PtGe3SeSTe2 (Pm)

PtGe3SeSTe2 was derived from SnGe3Se2Te2 (Pm; itself made from GeTe by substitution) by replacing 50% of the Se by S in an ordered pattern, then replacing Sn by Pt.

We optimised the atoms and lattice with plane-wave PBE, keeping the symmetry. For comparison we relaxed it with the machine-learned potential PET-OMat-S.

Computing times, on virtual CPUs of a shared Intel Xeon (Granite Rapids) server
Method | k-points | One run
PBE | 6×9×5 | 2.2 min on 2 CPUs
PET-OMat-S | n/a | under 1 s on 1 CPU
One run is the wall time to compute the 8-atom cell from scratch, at fixed geometry with those k-points, plus any analysis of its bands, orbitals and charges, which differs between methods.

A machine-learned potential finds that this structure, once disturbed, distorts and gains at least 82 meV per atom. The density of states is a broadened average over interpolated bands, and can be 20% or more from the value at the Fermi level itself. The formation energy's elemental references include the S8 molecule.

The crystal is monoclinic (Pm). Its primitive cell in POSCAR format:
PtGe3SeSTe2
1.0
5.8093 0 0.1327
0 3.9575 0
-0.4037 0 8.0535
Ge S Se Pt Te
3 1 1 1 2
Direct
0.9563 0 0.013
0.0085 0 0.4834
0.5098 0.5 0.7633
0.5352 0 0.0206
0.0272 0.5 0.2289
0.5043 0.5 0.2221
0.5167 0 0.4513
0.026 0.5 0.7335

At 0 K, PET-OMat-S finds almost no stiffness against one strain.

Method | Formation energy (eV/atom) | Volume per atom (Å³) | Density of states at E_F (states/eV per atom)
PBE | −0.060 | 23.17 | 0.36
PET-OMat-S | −0.067 | 23.15 | n/a

It has no band gap in PBE, and the states at the Fermi level are mainly Ge p, Te p and Pt d.